Relaxed structures: Ru4PtNi

In Ru4PtNi, every Ru atom was replaced by Cu, Mo, Rh or Ir. Each began in the structure of Ru4PtNi, and the atoms and the lattice relaxed within its symmetry.

Cu4PtNi (Pm), relaxed in PBEsol:
{"group": "Pm", "cell": {"a": 5.115, "b": 4.201, "c": 6.749, "beta": 100.32}, "sites": [["Cu", "1a", 0.1108, 0, 0.4436], ["Cu", "1a", 0.2757, 0, 0.1155], ["Cu", "1a", 0.4496, 0, 0.7772], ["Cu", "1a", 0.6126, 0, 0.4499], ["Cu", "1a", 0.7873, 0, 0.1087], ["Cu", "1a", 0.9351, 0, 0.7747], ["Cu", "1b", 0.3875, 0.5, 0.5553], ["Cu", "1b", 0.8884, 0.5, 0.5549], ["Ni", "1b", 0.0553, 0.5, 0.2235], ["Ni", "1b", 0.721, 0.5, 0.887], ["Pt", "1b", 0.2137, 0.5, 0.8842], ["Pt", "1b", 0.563, 0.5, 0.2255]]}

Mo4PtNi (P2/m), relaxed in PBEsol:
{"group": "P2/m", "cell": {"a": 5.245, "b": 4.111, "c": 8.235, "beta": 102.62}, "sites": [["Mo", "1b", 0, 0.5, 0], ["Mo", "1c", 0, 0, 0.5], ["Mo", "1e", 0.5, 0.5, 0], ["Mo", "1g", 0.5, 0, 0.5], ["Mo", "2m", 0.1178, 0, 0.8297], ["Mo", "2m", 0.396, 0, 0.1702], ["Ni", "2n", 0.3043, 0.5, 0.6655], ["Pt", "2n", 0.1982, 0.5, 0.3387]]}

Rh4PtNi (Pm), spin-polarized, relaxed in PBEsol:
{"group": "Pm", "cell": {"a": 5.339, "b": 4.342, "c": 7.053, "beta": 100.58}, "sites": [["Ni", "1b", 0.0548, 0.5, 0.2222], ["Ni", "1b", 0.7225, 0.5, 0.8893], ["Pt", "1b", 0.216, 0.5, 0.8908], ["Pt", "1b", 0.5613, 0.5, 0.221], ["Rh", "1a", 0.1104, 0, 0.4423], ["Rh", "1a", 0.2762, 0, 0.1138], ["Rh", "1a", 0.4472, 0, 0.7793], ["Rh", "1a", 0.6124, 0, 0.4456], ["Rh", "1a", 0.7841, 0, 0.1079], ["Rh", "1a", 0.9393, 0, 0.7776], ["Rh", "1b", 0.3881, 0.5, 0.5553], ["Rh", "1b", 0.8877, 0.5, 0.555]]}

Ir4PtNi (Pm), spin-polarized, relaxed in PBEsol:
{"group": "Pm", "cell": {"a": 5.408, "b": 4.364, "c": 7.117, "beta": 100.73}, "sites": [["Ir", "1a", 0.1101, 0, 0.4406], ["Ir", "1a", 0.2741, 0, 0.1125], ["Ir", "1a", 0.4489, 0, 0.7817], ["Ir", "1a", 0.6117, 0, 0.4448], ["Ir", "1a", 0.7837, 0, 0.1066], ["Ir", "1a", 0.938, 0, 0.7801], ["Ir", "1b", 0.3877, 0.5, 0.5549], ["Ir", "1b", 0.8882, 0.5, 0.5541], ["Ni", "1b", 0.0573, 0.5, 0.2255], ["Ni", "1b", 0.7219, 0.5, 0.8875], ["Pt", "1b", 0.2166, 0.5, 0.8914], ["Pt", "1b", 0.5618, 0.5, 0.2203]]}

Mo4PtNi (Pm), held on the lattice of Ru4PtNi, relaxed in r2SCAN:
{"group": "Pm", "cell": {"a": 5.412, "b": 4.257, "c": 7.086, "beta": 100.74}, "sites": [["Mo", "1a", 0.1123, 0, 0.4433], ["Mo", "1a", 0.2739, 0, 0.1204], ["Mo", "1a", 0.4489, 0, 0.7831], ["Mo", "1a", 0.6139, 0, 0.4484], ["Mo", "1a", 0.7887, 0, 0.1106], ["Mo", "1a", 0.9352, 0, 0.7771], ["Mo", "1b", 0.3881, 0.5, 0.5552], ["Mo", "1b", 0.8891, 0.5, 0.5537], ["Ni", "1b", 0.0528, 0.5, 0.2191], ["Ni", "1b", 0.7224, 0.5, 0.8866], ["Pt", "1b", 0.2122, 0.5, 0.8903], ["Pt", "1b", 0.5625, 0.5, 0.2122]]}

Mo4PtNi (Pm), held on the lattice of Ru4PtNi, relaxed in PBEsol:
{"group": "Pm", "cell": {"a": 5.381, "b": 4.243, "c": 7.055, "beta": 100.73}, "sites": [["Mo", "1a", 0.1119, 0, 0.4429], ["Mo", "1a", 0.274, 0, 0.1197], ["Mo", "1a", 0.449, 0, 0.7825], ["Mo", "1a", 0.6134, 0, 0.4473], ["Mo", "1a", 0.7881, 0, 0.1103], ["Mo", "1a", 0.9358, 0, 0.7773], ["Mo", "1b", 0.3879, 0.5, 0.5557], ["Mo", "1b", 0.8893, 0.5, 0.5545], ["Ni", "1b", 0.0532, 0.5, 0.2197], ["Ni", "1b", 0.7222, 0.5, 0.8867], ["Pt", "1b", 0.213, 0.5, 0.8902], ["Pt", "1b", 0.5623, 0.5, 0.2132]]}
